Relaxed structures: Sc6Cu5Zn

In Sc6Cu5Zn, one Sc atom in 18 (next to 7 Cu, 6 Sc and 1 Zn) was replaced by Hf or W. All runs used one cell of 36 atoms, in which the atoms and the lattice relaxed.

Sc6Cu5Zn (Cmmm), relaxed in HSE06:
{"group": "Cmmm", "cell": {"a": 4.625, "b": 13.892, "c": 6.594}, "sites": [["Cu", "2b", 0, 0.5, 0], ["Cu", "4i", 0, 0.1669, 0], ["Cu", "4j", 0, 0.1618, 0.5], ["Sc", "4k", 0, 0, 0.2437], ["Sc", "8n", 0, 0.3314, 0.2468], ["Zn", "2c", 0, 0.5, 0.5]]}

Sc6Cu5Zn (started in Cmmm), relaxed in HISS:
{"group": "C2/m", "cell": {"a": 4.625, "b": 13.892, "c": 6.59, "beta": 90.01}, "sites": [["Cu", "2b", 0, 0.5, 0], ["Cu", "4g", 0, 0.1671, 0], ["Cu", "4h", 0, 0.1618, 0.5], ["Sc", "4i", 0, 0, 0.2439], ["Sc", "8j", 0, 0.3315, 0.7533], ["Zn", "2d", 0, 0.5, 0.5]]}

Hf substituting for Sc (next to 7 Cu, 6 Sc and 1 Zn) in Sc6Cu5Zn (Cmmm), 1 in 18, relaxed in r2SCAN:
36
Lattice="-4.5882 -0.0003 6.5282 6.8829 -6.8879 0.0007 6.8822 6.8872 -0.0005" pbc="T T T"
Cu 9.173 -2.296 0.025
Cu 2.293 -0.072 0.03
Cu 6.884 -0.007 0.001
Cu 9.182 2.345 0.034
Cu 6.946 4.6 0.04
Cu 4.531 -2.296 0.057
Sc 4.604 -4.574 1.619
Hf 2.295 -2.325 1.621
Sc 6.877 -2.327 1.629
Sc -0.006 0.014 1.595
Sc 4.597 0.01 1.595
Sc 9.175 0.005 1.592
Sc 2.294 2.321 1.615
Sc 6.866 2.314 1.617
Sc 4.593 4.563 1.602
Cu 0.053 -2.234 3.198
Cu 4.533 -2.231 3.225
Cu 9.177 -2.235 3.234
Cu 9.174 2.284 3.23
Zn 2.295 -0.011 3.259
Zn 6.886 0 3.269
Zn 11.467 -0.005 3.256
Cu 0.016 2.226 3.286
Cu 4.575 2.224 3.261
Sc 4.586 -4.566 4.912
Sc 2.287 -2.32 4.939
Sc 6.884 -2.325 4.913
Sc -0.004 -0.011 4.933
Sc 4.59 0.001 4.937
Sc 9.179 0.003 4.931
Sc 2.295 2.319 4.913
Sc 6.885 2.328 4.911
Sc 4.594 4.555 4.877
Cu 2.296 -4.588 6.525
Cu 6.882 0.002 6.527
Cu -0.007 2.293 6.51

Hf substituting for Sc (next to 7 Cu, 6 Sc and 1 Zn) in Sc6Cu5Zn (Cmmm), 1 in 18, relaxed in PBEsol:
36
Lattice="-4.553 0.0005 6.4591 6.8323 -6.8366 0.0015 6.8318 6.8361 0.0021" pbc="T T T"
Cu 4.504 -2.279 0.047
Cu 9.106 -2.279 0.021
Cu 2.276 -0.064 0.022
Cu 6.832 -0.005 0.002
Cu 9.114 2.321 0.031
Cu 6.888 4.566 0.032
Sc 4.57 -4.538 1.606
Hf 2.278 -2.307 1.609
Sc 6.827 -2.309 1.616
Sc -0.004 0.013 1.58
Sc 4.561 0.008 1.581
Sc 9.108 0.004 1.58
Sc 2.278 2.303 1.601
Sc 6.817 2.298 1.604
Sc 4.559 4.529 1.589
Cu 0.046 -2.211 3.177
Cu 4.507 -2.209 3.204
Cu 9.111 -2.214 3.208
Zn 2.28 -0.006 3.231
Zn 6.834 0 3.236
Zn 11.385 -0.004 3.227
Cu 0.014 2.206 3.247
Cu 4.544 2.204 3.228
Cu 9.108 2.256 3.204
Sc 4.562 4.521 4.827
Sc 4.553 -4.532 4.859
Sc 2.272 -2.303 4.884
Sc 6.834 -2.308 4.861
Sc -0.002 -0.008 4.88
Sc 4.558 0.003 4.886
Sc 9.112 0.005 4.88
Sc 2.279 2.303 4.86
Sc 6.836 2.311 4.858
Cu -0.004 2.276 6.447
Cu 2.28 -4.554 6.458
Cu 6.835 0.003 6.46

Hf substituting for Sc (next to 7 Cu, 6 Sc and 1 Zn) in Sc6Cu5Zn (Cmmm), 1 in 18, relaxed in HSE06:
36
Lattice="-4.6216 -0.0015 6.5986 6.933 -6.9414 0.0021 6.9325 6.9409 -0.0015" pbc="T T T"
Cu 9.24 -2.319 0.031
Cu 2.311 -0.061 0.035
Cu 6.933 -0.007 0.007
Cu 11.555 0.002 0.007
Cu 9.248 2.36 0.026
Cu 6.983 4.628 0.045
Cu 4.575 -2.317 0.055
Sc 4.632 -4.607 1.634
Hf 2.312 -2.341 1.628
Sc 6.93 -2.342 1.639
Sc -0.005 0.01 1.609
Sc 4.629 0.007 1.609
Sc 9.242 0.004 1.607
Sc 2.311 2.338 1.629
Sc 6.922 2.334 1.633
Sc 4.624 4.6 1.618
Cu 0.042 -2.248 3.236
Cu 4.58 -2.246 3.254
Cu 9.244 -2.247 3.263
Zn 2.31 -0.008 3.288
Zn 6.936 -0.001 3.298
Zn 11.552 -0.003 3.289
Cu 0.011 2.238 3.316
Cu 4.613 2.238 3.297
Cu 9.241 2.286 3.274
Sc 4.625 4.596 4.944
Sc 4.62 -4.603 4.972
Sc 2.307 -2.339 4.989
Sc 6.934 -2.341 4.972
Sc -0.004 -0.01 4.988
Sc 4.624 -0.003 4.989
Sc 9.246 0 4.987
Sc 2.311 2.333 4.971
Sc 6.935 2.341 4.97
Cu 2.31 -4.62 6.595
Cu -0.002 2.316 6.586

W substituting for Sc (next to 7 Cu, 6 Sc and 1 Zn) in Sc6Cu5Zn (Cmmm), 1 in 18, relaxed in r2SCAN:
36
Lattice="-4.566 -0.0009 6.5137 6.8475 -6.8491 -0.0001 6.8478 6.8494 -0.0017" pbc="T T T"
Cu 6.825 -4.592 0.045
Cu 4.388 -2.286 0.048
Cu 2.274 -0.185 0.022
Cu 6.831 0.017 0.035
Cu 11.442 0.016 0.026
Cu 4.599 2.263 0.032
Cu 7.018 4.568 0.008
Cu 9.131 -2.27 0.057
Cu 9.126 2.452 0.061
Sc 4.534 -4.502 1.624
W 2.279 -2.292 1.632
Sc 6.823 -2.317 1.644
Sc 0.04 -0.044 1.582
Sc 4.529 -0.045 1.591
Sc 9.128 0.03 1.592
Sc 2.286 2.29 1.61
Sc 6.877 2.348 1.61
Sc 4.589 4.54 1.591
Zn 4.586 -6.825 3.219
Cu 2.288 -4.434 3.208
Cu 0.178 -2.238 3.209
Cu 4.375 -2.237 3.235
Cu 9.127 -2.223 3.198
Zn 2.289 -0.099 3.236
Zn 6.822 0.02 3.232
Cu -0.009 2.181 3.219
Cu 4.57 2.177 3.196
Sc 4.582 4.524 4.815
Sc 4.566 -4.552 4.928
Sc 6.851 -2.315 4.902
Sc -0.007 -0.003 4.92
Sc 9.131 0.027 4.881
Sc 2.28 2.275 4.862
Sc 6.85 2.31 4.9
Sc 2.259 -2.308 4.984
Sc 4.571 0.023 4.951

W substituting for Sc (next to 7 Cu, 6 Sc and 1 Zn) in Sc6Cu5Zn (Cmmm), 1 in 18, relaxed in PBEsol:
36
Lattice="-4.5216 -0.0001 6.4681 6.7837 -6.783 0.001 6.7842 6.7835 0.0012" pbc="T T T"
Cu 6.758 -4.555 0.047
Cu 4.36 -2.262 0.009
Cu 9.048 -2.249 0.049
Cu 6.765 0.027 0.038
Cu 11.341 0.017 0.033
Cu 4.565 2.241 0.046
Cu 9.036 2.416 0.037
Sc 4.478 -4.443 1.614
W 2.259 -2.268 1.625
Sc 6.76 -2.295 1.631
Sc 0.051 -0.057 1.573
Sc 4.475 -0.059 1.578
Sc 9.045 0.03 1.585
Sc 2.265 2.264 1.602
Sc 6.829 2.34 1.607
Sc 4.546 4.498 1.584
Zn 4.55 -6.75 3.2
Cu 2.274 -4.413 3.216
Cu 0.158 -2.211 3.227
Cu 9.038 -2.2 3.185
Zn 2.272 -0.097 3.23
Zn 6.749 0.02 3.205
Cu 4.536 2.15 3.174
Cu -0.021 2.163 3.186
Cu 4.362 -2.211 3.252
Sc 9.043 0.027 4.846
Sc 2.258 2.257 4.825
Sc 4.539 4.482 4.778
Sc 4.528 -4.511 4.901
Sc 6.787 -2.292 4.868
Sc -0.003 0.008 4.887
Sc 4.531 0.027 4.924
Sc 6.787 2.282 4.869
Sc 2.242 -2.286 4.95
Cu -2.273 -0.173 6.459
Cu 2.417 4.524 6.451

W substituting for Sc (next to 7 Cu, 6 Sc and 1 Zn) in Sc6Cu5Zn (Cmmm), 1 in 18, relaxed in HSE06:
36
Lattice="-4.608 -0.0047 6.548 6.9085 -6.9125 0.0026 6.9098 6.9138 -0.0065" pbc="T T T"
Cu 6.887 -4.625 0.039
Cu 4.493 -2.307 0.049
Cu 9.208 -2.296 0.043
Cu 2.3 -0.106 0.02
Cu 6.89 0.005 0.026
Cu 11.544 0.013 0.024
Cu 4.64 2.288 0.039
Cu 7.011 4.602 0.012
Cu 9.21 2.432 0.06
Sc 4.558 -4.537 1.636
W 2.299 -2.314 1.631
Sc 6.896 -2.335 1.636
Sc 0.05 -0.059 1.584
Sc 4.56 -0.047 1.598
Sc 9.212 0.016 1.597
Sc 2.305 2.32 1.618
Sc 6.957 2.38 1.612
Sc 4.617 4.581 1.611
Cu 2.302 -4.527 3.23
Cu 0.13 -2.26 3.234
Cu 4.455 -2.255 3.231
Cu 9.219 -2.241 3.236
Zn 2.305 -0.089 3.237
Zn 6.883 0.025 3.244
Cu -0.013 2.191 3.224
Cu 4.619 2.206 3.219
Zn 4.629 -6.897 3.25
Sc 6.91 -2.336 4.93
Sc -0.001 -0.004 4.943
Sc 9.209 0.031 4.905
Sc 2.302 2.287 4.888
Sc 6.905 2.33 4.93
Sc 4.616 4.581 4.919
Sc 4.609 -4.599 4.958
Sc 2.286 -2.338 4.958
Sc 4.608 0.016 4.969

W substituting for Sc (next to 7 Cu, 6 Sc and 1 Zn) in Sc6Cu5Zn (Cmmm), 1 in 18, relaxed in HISS:
36
Lattice="-4.6032 -0.0055 6.5477 6.9042 -6.9071 0.0053 6.904 6.9069 -0.0064" pbc="T T T"
Cu 6.884 -4.625 0.043
Cu 2.299 -0.088 0.022
Cu 6.884 0.005 0.03
Cu 11.54 0.01 0.032
Cu 4.639 2.285 0.045
Cu 6.988 4.595 0.013
Cu 4.497 -2.305 0.053
Cu 9.201 -2.296 0.051
Cu 9.203 2.423 0.06
Sc 4.549 -4.531 1.637
W 2.298 -2.31 1.629
Sc 6.892 -2.332 1.637
Sc 0.057 -0.066 1.583
Sc 4.552 -0.05 1.6
Sc 9.206 0.015 1.599
Sc 2.303 2.317 1.617
Sc 6.959 2.381 1.611
Sc 4.613 4.577 1.615
Cu 2.3 -4.527 3.233
Cu 0.126 -2.262 3.237
Cu 4.46 -2.255 3.228
Cu 9.214 -2.24 3.236
Zn 2.304 -0.09 3.233
Zn 6.877 0.026 3.242
Cu -0.014 2.186 3.218
Cu 4.62 2.202 3.218
Zn 4.629 -6.891 3.252
Sc 6.907 -2.334 4.932
Sc 0 -0.006 4.942
Sc 9.202 0.029 4.903
Sc 2.301 2.281 4.886
Sc 6.9 2.325 4.933
Sc 4.61 4.58 4.931
Sc 4.609 -4.596 4.962
Sc 2.287 -2.336 4.955
Sc 4.607 0.012 4.971
